Relaxed structures: MnFe3Ge8

A uniaxial stress strained MnFe3Ge8 along [010]. Positive strain is tensile. Indices refer to the conventional cell of the ordered crystal (C222). On the tetragonal axes of the simpler crystal in which Mn and Fe aren't told apart, [010] is of the type <110>. The atoms and the rest of the lattice relaxed, so that the only stress is the imposed one.

MnFe3Ge8 (C222), -2% uniaxial strain along [010], spin-polarized, relaxed in LDA:
{"group": "C222", "cell": {"a": 4.876, "b": 7.975, "c": 8.18}, "sites": [["Fe", "2a", 0, 0, 0], ["Fe", "2c", 0, 0.5, 0.5], ["Fe", "2d", 0, 0, 0.5], ["Ge", "4k", 0.25, 0.25, 0.0944], ["Ge", "4k", 0.25, 0.25, 0.4071], ["Ge", "8l", 0.2479, 0.4081, 0.7501], ["Mn", "2b", 0, 0.5, 0]]}

MnFe3Ge8 (C222), -1% uniaxial strain along [010], spin-polarized, relaxed in LDA:
{"group": "C222", "cell": {"a": 4.863, "b": 8.056, "c": 8.163}, "sites": [["Fe", "2a", 0, 0, 0], ["Fe", "2c", 0, 0.5, 0.5], ["Fe", "2d", 0, 0, 0.5], ["Ge", "4k", 0.25, 0.25, 0.094], ["Ge", "4k", 0.25, 0.25, 0.4074], ["Ge", "8l", 0.2479, 0.4076, 0.7501], ["Mn", "2b", 0, 0.5, 0]]}

MnFe3Ge8 (C222), +1% uniaxial strain along [010], spin-polarized, relaxed in LDA:
{"group": "C222", "cell": {"a": 4.84, "b": 8.219, "c": 8.13}, "sites": [["Fe", "2a", 0, 0, 0], ["Fe", "2c", 0, 0.5, 0.5], ["Fe", "2d", 0, 0, 0.5], ["Ge", "4k", 0.25, 0.25, 0.0931], ["Ge", "4k", 0.25, 0.25, 0.4079], ["Ge", "8l", 0.2481, 0.4068, 0.7501], ["Mn", "2b", 0, 0.5, 0]]}

MnFe3Ge8 (C222), +2% uniaxial strain along [010], spin-polarized, relaxed in LDA:
{"group": "C222", "cell": {"a": 4.83, "b": 8.3, "c": 8.113}, "sites": [["Fe", "2a", 0, 0, 0], ["Fe", "2c", 0, 0.5, 0.5], ["Fe", "2d", 0, 0, 0.5], ["Ge", "4k", 0.25, 0.25, 0.0927], ["Ge", "4k", 0.25, 0.25, 0.4082], ["Ge", "8l", 0.2482, 0.4065, 0.7501], ["Mn", "2b", 0, 0.5, 0]]}

MnFe3Ge8 (C222), +2% uniaxial strain along [010], other dimensions held, spin-polarized, relaxed in LDA:
{"group": "C222", "cell": {"a": 4.85, "b": 8.3, "c": 8.147}, "sites": [["Fe", "2a", 0, 0, 0], ["Fe", "2c", 0, 0.5, 0.5], ["Fe", "2d", 0, 0, 0.5], ["Ge", "4k", 0.25, 0.25, 0.0929], ["Ge", "4k", 0.25, 0.25, 0.4081], ["Ge", "8l", 0.2481, 0.4067, 0.7501], ["Mn", "2b", 0, 0.5, 0]]}
